Relaxed structures: AsS2

In AsS2, one S atom in 16 (site 3 of 8) was replaced by Co or Ga. All runs used one cell of 24 atoms, in which the atoms and the lattice relaxed.

Co substituting for S (site 3 of 8) in AsS2 (P21), 1 in 16, spin-polarized, relaxed in r2SCAN+rVV10:
24
Lattice="-7.3779 -0.2762 -0.3266 1.9736 -0.0137 -7.3322 -0.3747 -10.0033 -0.1379" pbc="T T T"
S -0.452 -4.968 -7.453
As -0.398 -7.191 -6.996
S -5.015 -2.281 -6.705
As -5.049 -10.063 -6.546
S -4.237 -5.177 -6.013
S -3.44 -7.028 -5.731
S -1.056 -2.155 -5.257
S 0.568 -7.129 -4.92
S -0.2 -0.323 -4.917
As 0.994 -4.917 -4.744
S -4.094 -10.062 -4.449
As -3.09 -2.213 -4.128
As -3.007 -7.11 -3.457
S -1.968 -5.081 -3.508
Co -5.917 -4.808 -2.833
S -5.897 -2.565 -2.762
As 0.564 -0.119 -2.767
S -4.957 -6.684 -2.463
S -2.255 -2.059 -1.959
As -0.688 -5.208 -1.642
S -1.433 -0.207 -1.639
S -0.486 -7.366 -1.029
S -5.196 -10.133 -0.633
As -5.034 -2.37 -0.601

Co substituting for S (site 3 of 8) in AsS2 (P21), 1 in 16, spin-polarized, relaxed in rVV10:
24
Lattice="-7.3481 -0.2919 -0.2881 2.0084 0.0072 -7.4528 -0.3932 -10.0494 -0.1147" pbc="T T T"
S -0.495 -4.943 -7.511
As -0.479 -7.214 -7.1
S -4.919 -2.309 -6.765
As -5.055 -10.08 -6.602
S -4.216 -5.178 -6.081
S -3.415 -7.062 -5.836
S -0.999 -2.149 -5.352
S 0.527 -7.201 -4.989
S -0.18 -0.27 -5.009
As 0.92 -4.927 -4.794
S -4.094 -10.075 -4.446
As -3.089 -2.238 -4.165
As -2.941 -7.187 -3.514
S -1.967 -5.067 -3.518
Co -5.853 -4.87 -2.833
S -5.786 -2.643 -2.752
As 0.642 -0.078 -2.805
S -4.953 -6.787 -2.493
S -2.183 -2.086 -1.948
As -0.661 -5.202 -1.604
S -1.399 -0.184 -1.64
S -0.53 -7.42 -1.031
S -5.184 -10.127 -0.598
As -4.899 -2.369 -0.526

Ga substituting for S (site 3 of 8) in AsS2 (P21), 1 in 16, spin-polarized, relaxed in r2SCAN+rVV10:
24
Lattice="-7.1129 0.0011 0.1251 2.3633 0.0341 -7.7317 0.0028 -10.1069 0.0473" pbc="T T T"
As 0.047 -6.987 -7.557
S -0.002 -4.842 -7.277
S -4.619 -2.045 -6.798
As -4.357 -9.929 -6.373
S -3.373 -4.978 -5.912
S -2.707 -6.869 -5.58
As 1.526 -4.836 -5.201
S -0.959 -2.045 -5.216
S -0.104 -0.193 -5.047
S 1.204 -7 -4.753
S -3.495 -9.959 -4.24
As -2.963 -2.005 -4.026
As -1.64 -7.057 -3.539
S -1.292 -4.865 -3.212
As 0.714 -10.047 -2.841
Ga -5.144 -5.91 -2.681
S -5.865 -2.09 -2.484
S -3.48 -7.332 -2.023
S -2.154 -1.764 -1.87
S -1.294 -10.023 -1.658
As 0.129 -5.007 -1.394
S -0.187 -7.161 -0.804
As -5.025 -2.081 -0.325
S -4.806 -9.966 0.039

Ga substituting for S (site 3 of 8) in AsS2 (P21), 1 in 16, spin-polarized, relaxed in rVV10:
24
Lattice="-7.1736 -0.0268 0.1004 2.3564 0.0221 -7.7522 -0.0373 -10.1618 0.0193" pbc="T T T"
As -0.111 -7.086 -7.588
S -0.153 -4.876 -7.352
S -4.61 -2.126 -6.812
As -4.465 -10.007 -6.442
S -3.499 -5.025 -6.01
S -2.821 -6.949 -5.691
S -0.916 -2.073 -5.282
As 1.401 -4.857 -5.247
S -0.071 -0.187 -5.111
S 1.112 -7.063 -4.767
S -3.543 -10.01 -4.272
As -2.983 -2.054 -4.048
As -1.688 -7.123 -3.604
S -1.4 -4.875 -3.273
As 0.772 -10.124 -2.879
Ga -5.222 -5.873 -2.663
S -5.84 -2.191 -2.528
S -3.602 -7.446 -2.046
S -2.117 -1.822 -1.841
S -1.304 -10.1 -1.668
As -0.025 -4.988 -1.351
S -0.263 -7.215 -0.839
As -4.933 -2.111 -0.315
S -4.852 -9.997 -0.035
